Relaxed structures: Ga2Al3As5

A uniaxial stress strained Ga2Al3As5 along [100]. Positive strain is tensile. Indices refer to the conventional cell of the ordered crystal (Cm). On the cubic axes of the simpler crystal in which Al and Ga aren't told apart, [100] is of the type <332>. The atoms and the rest of the lattice relaxed, so that the only stress is the imposed one.

Ga2Al3As5 (Cm), relaxed in vdW-DF3-opt1 (Quantum ESPRESSO):
{"group": "Cm", "cell": {"a": 13.335, "b": 4.024, "c": 9.848, "beta": 119.53}, "sites": [["Al", "2a", 0.1, 0.5, 0.3999], ["Al", "2a", 0.2007, 0, 0.8001], ["Al", "2a", 0.3001, 0.5, 0.2004], ["As", "2a", 0.0004, 0, 0.7501], ["As", "2a", 0.1001, 0.5, 0.1501], ["As", "2a", 0.1995, 0, 0.5496], ["As", "2a", 0.2997, 0.5, 0.9501], ["As", "2a", 0.3999, 0, 0.3499], ["Ga", "2a", 0.3998, 0, 0.6003], ["Ga", "2a", 0.4998, 0.5, 0.9996]]}

Ga2Al3As5 (Cm), relaxed in LDA (GPAW):
{"group": "Cm", "cell": {"a": 13.213, "b": 3.987, "c": 9.759, "beta": 119.53}, "sites": [["Al", "2a", 0.0999, 0.5, 0.3999], ["Al", "2a", 0.2007, 0, 0.8001], ["Al", "2a", 0.3001, 0.5, 0.2004], ["As", "2a", 0.0005, 0, 0.7501], ["As", "2a", 0.1001, 0.5, 0.1501], ["As", "2a", 0.1995, 0, 0.5495], ["As", "2a", 0.2997, 0.5, 0.9501], ["As", "2a", 0.3999, 0, 0.3499], ["Ga", "2a", 0.3999, 0, 0.6003], ["Ga", "2a", 0.4998, 0.5, 0.9996]]}

Ga2Al3As5 (Cm), relaxed in r2SCAN+D4 (our DFT code):
{"group": "Cm", "cell": {"a": 13.259, "b": 4.0, "c": 9.792, "beta": 119.52}, "sites": [["Al", "2a", 0.1, 0.5, 0.3999], ["Al", "2a", 0.2006, 0, 0.8001], ["Al", "2a", 0.3001, 0.5, 0.2004], ["As", "2a", 0.0003, 0, 0.7501], ["As", "2a", 0.0999, 0.5, 0.1498], ["As", "2a", 0.1997, 0, 0.5496], ["As", "2a", 0.2998, 0.5, 0.9502], ["As", "2a", 0.3999, 0, 0.3502], ["Ga", "2a", 0.3999, 0, 0.6004], ["Ga", "2a", 0.4997, 0.5, 0.9994]]}

Ga2Al3As5 (Cm), relaxed in HSE03 (our DFT code):
{"group": "Cm", "cell": {"a": 13.342, "b": 4.025, "c": 9.854, "beta": 119.51}, "sites": [["Al", "2a", 0.1999, 0, 0.7998], ["Al", "2a", 0.2995, 0.5, 0.1999], ["Al", "2a", 0.4001, 0, 0.6], ["As", "2a", 0.1001, 0.5, 0.6504], ["As", "2a", 0.2004, 0, 0.05], ["As", "2a", 0.3005, 0.5, 0.4503], ["As", "2a", 0.3997, 0, 0.8496], ["As", "2a", 0.4996, 0.5, 0.2499], ["Ga", "2a", 0.0001, 0, 0.0002], ["Ga", "2a", 0.1002, 0.5, 0.3999]]}

Ga2Al3As5 (Cm), -0.8% uniaxial strain along [100], relaxed in HSE06 (our DFT code):
{"group": "Cm", "cell": {"a": 13.221, "b": 4.023, "c": 9.836, "beta": 119.2}, "sites": [["Al", "2a", 0.1003, 0.5, 0.4001], ["Al", "2a", 0.2009, 0, 0.8003], ["Al", "2a", 0.3005, 0.5, 0.2004], ["As", "2a", 0.0001, 0, 0.7499], ["As", "2a", 0.0998, 0.5, 0.15], ["As", "2a", 0.1992, 0, 0.5495], ["As", "2a", 0.2993, 0.5, 0.9499], ["As", "2a", 0.3996, 0, 0.3496], ["Ga", "2a", 0.0002, 0, 0.9999], ["Ga", "2a", 0.4002, 0, 0.6004]]}

Ga2Al3As5 (Cm), -0.8% uniaxial strain along [100], relaxed in PBEsol (our DFT code):
{"group": "Cm", "cell": {"a": 13.189, "b": 4.015, "c": 9.812, "beta": 119.21}, "sites": [["Al", "2a", 0.1003, 0.5, 0.3998], ["Al", "2a", 0.201, 0, 0.8003], ["Al", "2a", 0.3005, 0.5, 0.2007], ["As", "2a", 0.0993, 0.5, 0.1491], ["As", "2a", 0.1994, 0, 0.5494], ["As", "2a", 0.2996, 0.5, 0.9501], ["As", "2a", 0.3996, 0, 0.3504], ["As", "2a", 0.4999, 0.5, 0.7498], ["Ga", "2a", 0.0001, 0, 0.9995], ["Ga", "2a", 0.4003, 0, 0.6008]]}

Ga2Al3As5 (Cm), -0.8% uniaxial strain along [100], relaxed in r2SCAN (our DFT code):
{"group": "Cm", "cell": {"a": 13.2, "b": 4.017, "c": 9.82, "beta": 119.21}, "sites": [["Al", "2a", 0.1003, 0.5, 0.4], ["Al", "2a", 0.201, 0, 0.8003], ["Al", "2a", 0.3005, 0.5, 0.2006], ["As", "2a", 0.0001, 0, 0.7499], ["As", "2a", 0.0996, 0.5, 0.1496], ["As", "2a", 0.1993, 0, 0.5494], ["As", "2a", 0.2994, 0.5, 0.95], ["As", "2a", 0.3996, 0, 0.35], ["Ga", "2a", 0, 0, 0.9996], ["Ga", "2a", 0.4002, 0, 0.6006]]}

Ga2Al3As5 (Cm), -0.8% uniaxial strain along [100], relaxed in HSE03 (our DFT code):
{"group": "Cm", "cell": {"a": 13.235, "b": 4.028, "c": 9.847, "beta": 119.2}, "sites": [["Al", "2a", 0.1003, 0.5, 0.4002], ["Al", "2a", 0.2009, 0, 0.8003], ["Al", "2a", 0.3005, 0.5, 0.2004], ["As", "2a", 0.0001, 0, 0.7499], ["As", "2a", 0.0999, 0.5, 0.1501], ["As", "2a", 0.1991, 0, 0.5495], ["As", "2a", 0.2992, 0.5, 0.9498], ["As", "2a", 0.3996, 0, 0.3495], ["Ga", "2a", 0.0002, 0, 0], ["Ga", "2a", 0.4002, 0, 0.6003]]}

Ga2Al3As5 (Cm), -0.8% uniaxial strain along [100], relaxed in LDA (CP2K):
{"group": "Cm", "cell": {"a": 13.091, "b": 3.986, "c": 9.74, "beta": 119.21}, "sites": [["Al", "2a", 0.1003, 0.5, 0.3999], ["Al", "2a", 0.2011, 0, 0.8003], ["Al", "2a", 0.3005, 0.5, 0.2007], ["As", "2a", 0.0001, 0, 0.7499], ["As", "2a", 0.0996, 0.5, 0.1496], ["As", "2a", 0.1991, 0, 0.5493], ["As", "2a", 0.2993, 0.5, 0.95], ["As", "2a", 0.3996, 0, 0.35], ["Ga", "2a", 0.0001, 0, 0.9996], ["Ga", "2a", 0.4002, 0, 0.6007]]}

Ga2Al3As5 (Cm), -1.6% uniaxial strain along [100], relaxed in HSE06 (our DFT code):
{"group": "Cm", "cell": {"a": 13.114, "b": 4.027, "c": 9.831, "beta": 118.89}, "sites": [["Al", "2a", 0.1007, 0.5, 0.4003], ["Al", "2a", 0.2013, 0, 0.8004], ["Al", "2a", 0.3009, 0.5, 0.2006], ["As", "2a", 0.0994, 0.5, 0.1498], ["As", "2a", 0.1987, 0, 0.5493], ["As", "2a", 0.2989, 0.5, 0.9497], ["As", "2a", 0.3992, 0, 0.3495], ["As", "2a", 0.4998, 0.5, 0.7497], ["Ga", "2a", 0.0005, 0, 0], ["Ga", "2a", 0.4006, 0, 0.6006]]}

Ga2Al3As5 (Cm), -1.6% uniaxial strain along [100], relaxed in PBEsol (our DFT code):
{"group": "Cm", "cell": {"a": 13.082, "b": 4.019, "c": 9.808, "beta": 118.9}, "sites": [["Al", "2a", 0.1007, 0.5, 0.4], ["Al", "2a", 0.2014, 0, 0.8005], ["Al", "2a", 0.3009, 0.5, 0.201], ["As", "2a", 0.0989, 0.5, 0.1488], ["As", "2a", 0.199, 0, 0.5492], ["As", "2a", 0.2992, 0.5, 0.95], ["As", "2a", 0.3992, 0, 0.3503], ["As", "2a", 0.4996, 0.5, 0.7496], ["Ga", "2a", 0.0004, 0, 0.9996], ["Ga", "2a", 0.4007, 0, 0.601]]}

Ga2Al3As5 (Cm), -1.6% uniaxial strain along [100], relaxed in r2SCAN (our DFT code):
{"group": "Cm", "cell": {"a": 13.094, "b": 4.021, "c": 9.815, "beta": 118.9}, "sites": [["Al", "2a", 0.1007, 0.5, 0.4001], ["Al", "2a", 0.2014, 0, 0.8005], ["Al", "2a", 0.3009, 0.5, 0.2008], ["As", "2a", 0.0992, 0.5, 0.1493], ["As", "2a", 0.1988, 0, 0.5493], ["As", "2a", 0.299, 0.5, 0.9499], ["As", "2a", 0.3993, 0, 0.3499], ["As", "2a", 0.4997, 0.5, 0.7497], ["Ga", "2a", 0.0004, 0, 0.9997], ["Ga", "2a", 0.4006, 0, 0.6008]]}

Ga2Al3As5 (Cm), -1.6% uniaxial strain along [100], relaxed in HSE03 (our DFT code):
{"group": "Cm", "cell": {"a": 13.128, "b": 4.032, "c": 9.841, "beta": 118.9}, "sites": [["Al", "2a", 0.1991, 0, 0.7994], ["Al", "2a", 0.2987, 0.5, 0.1995], ["Al", "2a", 0.3993, 0, 0.5997], ["As", "2a", 0.0002, 0, 0.2503], ["As", "2a", 0.1008, 0.5, 0.6506], ["As", "2a", 0.2012, 0, 0.0503], ["As", "2a", 0.3013, 0.5, 0.4507], ["As", "2a", 0.4005, 0, 0.8501], ["Ga", "2a", 0.0994, 0.5, 0.3995], ["Ga", "2a", 0.4994, 0.5, 0.9999]]}

Ga2Al3As5 (Cm), -1.6% uniaxial strain along [100], relaxed in LDA (CP2K):
{"group": "Cm", "cell": {"a": 12.986, "b": 3.99, "c": 9.735, "beta": 118.9}, "sites": [["Al", "2a", 0.1007, 0.5, 0.4001], ["Al", "2a", 0.2015, 0, 0.8005], ["Al", "2a", 0.3009, 0.5, 0.2009], ["As", "2a", 0.0992, 0.5, 0.1494], ["As", "2a", 0.1986, 0, 0.5491], ["As", "2a", 0.2989, 0.5, 0.9499], ["As", "2a", 0.3992, 0, 0.3498], ["As", "2a", 0.4998, 0.5, 0.7497], ["Ga", "2a", 0.0005, 0, 0.9997], ["Ga", "2a", 0.4006, 0, 0.6009]]}

Ga2Al3As5 (Cm), -2.4% uniaxial strain along [100], relaxed in HSE06 (our DFT code):
{"group": "Cm", "cell": {"a": 13.008, "b": 4.031, "c": 9.826, "beta": 118.59}, "sites": [["Al", "2a", 0.1011, 0.5, 0.4004], ["Al", "2a", 0.2017, 0, 0.8006], ["Al", "2a", 0.3013, 0.5, 0.2008], ["As", "2a", 0.099, 0.5, 0.1495], ["As", "2a", 0.1983, 0, 0.5491], ["As", "2a", 0.2984, 0.5, 0.9496], ["As", "2a", 0.3988, 0, 0.3494], ["As", "2a", 0.4994, 0.5, 0.7496], ["Ga", "2a", 0.0009, 0, 0.0002], ["Ga", "2a", 0.401, 0, 0.6008]]}

Ga2Al3As5 (Cm), -2.4% uniaxial strain along [100], relaxed in PBEsol (our DFT code):
{"group": "Cm", "cell": {"a": 12.976, "b": 4.023, "c": 9.804, "beta": 118.59}, "sites": [["Al", "2a", 0.1012, 0.5, 0.4001], ["Al", "2a", 0.2019, 0, 0.8007], ["Al", "2a", 0.3014, 0.5, 0.2013], ["As", "2a", 0.0984, 0.5, 0.1485], ["As", "2a", 0.1985, 0, 0.549], ["As", "2a", 0.2987, 0.5, 0.9498], ["As", "2a", 0.3988, 0, 0.3502], ["As", "2a", 0.4992, 0.5, 0.7495], ["Ga", "2a", 0.0008, 0, 0.9997], ["Ga", "2a", 0.4011, 0, 0.6013]]}

Ga2Al3As5 (Cm), -2.4% uniaxial strain along [100], relaxed in r2SCAN (our DFT code):
{"group": "Cm", "cell": {"a": 12.987, "b": 4.025, "c": 9.81, "beta": 118.59}, "sites": [["Al", "2a", 0.1011, 0.5, 0.4003], ["Al", "2a", 0.2019, 0, 0.8007], ["Al", "2a", 0.3013, 0.5, 0.201], ["As", "2a", 0.0988, 0.5, 0.1491], ["As", "2a", 0.1984, 0, 0.5491], ["As", "2a", 0.2986, 0.5, 0.9497], ["As", "2a", 0.3989, 0, 0.3498], ["As", "2a", 0.4994, 0.5, 0.7495], ["Ga", "2a", 0.0007, 0, 0.9998], ["Ga", "2a", 0.401, 0, 0.601]]}

Ga2Al3As5 (Cm), -2.4% uniaxial strain along [100], relaxed in vdW-DF3-opt1 (Quantum ESPRESSO):
{"group": "Cm", "cell": {"a": 13.015, "b": 4.035, "c": 9.833, "beta": 118.59}, "sites": [["Al", "2a", 0.1012, 0.5, 0.4002], ["Al", "2a", 0.202, 0, 0.8007], ["Al", "2a", 0.3014, 0.5, 0.2011], ["As", "2a", 0.0989, 0.5, 0.1492], ["As", "2a", 0.1982, 0, 0.549], ["As", "2a", 0.2984, 0.5, 0.9496], ["As", "2a", 0.3988, 0, 0.3496], ["As", "2a", 0.4995, 0.5, 0.7496], ["Ga", "2a", 0.0008, 0, 0.9999], ["Ga", "2a", 0.4009, 0, 0.601]]}

Ga2Al3As5 (Cm), -2.4% uniaxial strain along [100], relaxed in LDA (GPAW):
{"group": "Cm", "cell": {"a": 12.897, "b": 3.999, "c": 9.746, "beta": 118.58}, "sites": [["Al", "2a", 0.1012, 0.5, 0.4003], ["Al", "2a", 0.202, 0, 0.8007], ["Al", "2a", 0.3014, 0.5, 0.2011], ["As", "2a", 0.0989, 0.5, 0.1493], ["As", "2a", 0.198, 0, 0.549], ["As", "2a", 0.2982, 0.5, 0.9496], ["As", "2a", 0.3988, 0, 0.3495], ["As", "2a", 0.4995, 0.5, 0.7495], ["Ga", "2a", 0.0009, 0, 0.9999], ["Ga", "2a", 0.401, 0, 0.601]]}

Ga2Al3As5 (Cm), -2.4% uniaxial strain along [100], relaxed in r2SCAN+D4 (our DFT code):
{"group": "Cm", "cell": {"a": 12.941, "b": 4.01, "c": 9.776, "beta": 118.59}, "sites": [["Al", "2a", 0.1011, 0.5, 0.4002], ["Al", "2a", 0.2019, 0, 0.8007], ["Al", "2a", 0.3013, 0.5, 0.2011], ["As", "2a", 0.0987, 0.5, 0.149], ["As", "2a", 0.1984, 0, 0.5491], ["As", "2a", 0.2985, 0.5, 0.9497], ["As", "2a", 0.3989, 0, 0.3498], ["As", "2a", 0.4994, 0.5, 0.7495], ["Ga", "2a", 0.0008, 0, 0.9998], ["Ga", "2a", 0.401, 0, 0.601]]}

Ga2Al3As5 (Cm), -2.4% uniaxial strain along [100], relaxed in HSE03 (our DFT code):
{"group": "Cm", "cell": {"a": 13.022, "b": 4.036, "c": 9.837, "beta": 118.59}, "sites": [["Al", "2a", 0.1011, 0.5, 0.4004], ["Al", "2a", 0.2017, 0, 0.8006], ["Al", "2a", 0.3013, 0.5, 0.2008], ["As", "2a", 0.0991, 0.5, 0.1497], ["As", "2a", 0.1982, 0, 0.5491], ["As", "2a", 0.2984, 0.5, 0.9495], ["As", "2a", 0.3988, 0, 0.3493], ["As", "2a", 0.4995, 0.5, 0.7496], ["Ga", "2a", 0.0009, 0, 0.0002], ["Ga", "2a", 0.4009, 0, 0.6007]]}

Ga2Al3As5 (Cm), -2.4% uniaxial strain along [100], other dimensions held, relaxed in HSE06 (our DFT code):
{"group": "Cm", "cell": {"a": 13.008, "b": 4.02, "c": 9.787, "beta": 118.91}, "sites": [["Al", "2a", 0.101, 0.5, 0.4004], ["Al", "2a", 0.2016, 0, 0.8006], ["Al", "2a", 0.3012, 0.5, 0.2008], ["As", "2a", 0.0992, 0.5, 0.1496], ["As", "2a", 0.1984, 0, 0.5491], ["As", "2a", 0.2986, 0.5, 0.9496], ["As", "2a", 0.399, 0, 0.3494], ["As", "2a", 0.4995, 0.5, 0.7496], ["Ga", "2a", 0.0008, 0, 0.0002], ["Ga", "2a", 0.4009, 0, 0.6008]]}

Ga2Al3As5 (Cm), -2.4% uniaxial strain along [100], other dimensions held, relaxed in PBEsol (our DFT code):
{"group": "Cm", "cell": {"a": 12.976, "b": 4.011, "c": 9.762, "beta": 118.93}, "sites": [["Al", "2a", 0.101, 0.5, 0.4], ["Al", "2a", 0.2017, 0, 0.8006], ["Al", "2a", 0.3012, 0.5, 0.2012], ["As", "2a", 0.0986, 0.5, 0.1486], ["As", "2a", 0.1986, 0, 0.549], ["As", "2a", 0.2989, 0.5, 0.9498], ["As", "2a", 0.399, 0, 0.3503], ["As", "2a", 0.4993, 0.5, 0.7495], ["Ga", "2a", 0.0007, 0, 0.9997], ["Ga", "2a", 0.401, 0, 0.6013]]}

Ga2Al3As5 (Cm), -2.4% uniaxial strain along [100], other dimensions held, relaxed in r2SCAN (our DFT code):
{"group": "Cm", "cell": {"a": 12.987, "b": 4.014, "c": 9.771, "beta": 118.93}, "sites": [["Al", "2a", 0.101, 0.5, 0.4002], ["Al", "2a", 0.2017, 0, 0.8006], ["Al", "2a", 0.3012, 0.5, 0.201], ["As", "2a", 0.0989, 0.5, 0.1492], ["As", "2a", 0.1985, 0, 0.5491], ["As", "2a", 0.2987, 0.5, 0.9497], ["As", "2a", 0.399, 0, 0.3498], ["As", "2a", 0.4995, 0.5, 0.7496], ["Ga", "2a", 0.0006, 0, 0.9998], ["Ga", "2a", 0.4008, 0, 0.601]]}

Ga2Al3As5 (Cm), -2.4% uniaxial strain along [100], other dimensions held, relaxed in HSE03 (our DFT code):
{"group": "Cm", "cell": {"a": 13.022, "b": 4.025, "c": 9.797, "beta": 118.92}, "sites": [["Al", "2a", 0.101, 0.5, 0.4004], ["Al", "2a", 0.2016, 0, 0.8006], ["Al", "2a", 0.3012, 0.5, 0.2008], ["As", "2a", 0.0992, 0.5, 0.1497], ["As", "2a", 0.1984, 0, 0.5491], ["As", "2a", 0.2985, 0.5, 0.9495], ["As", "2a", 0.3989, 0, 0.3493], ["As", "2a", 0.4996, 0.5, 0.7496], ["Ga", "2a", 0.0008, 0, 0.0002], ["Ga", "2a", 0.4008, 0, 0.6007]]}

Ga2Al3As5 (Cm), -2.4% uniaxial strain along [100], other dimensions held, relaxed in LDA (CP2K):
{"group": "Cm", "cell": {"a": 12.88, "b": 3.982, "c": 9.691, "beta": 118.94}, "sites": [["Al", "2a", 0.1009, 0.5, 0.4001], ["Al", "2a", 0.2018, 0, 0.8006], ["Al", "2a", 0.3012, 0.5, 0.2011], ["As", "2a", 0.099, 0.5, 0.1492], ["As", "2a", 0.1983, 0, 0.5489], ["As", "2a", 0.2986, 0.5, 0.9497], ["As", "2a", 0.3989, 0, 0.3497], ["As", "2a", 0.4996, 0.5, 0.7496], ["Ga", "2a", 0.0008, 0, 0.9999], ["Ga", "2a", 0.4009, 0, 0.6011]]}
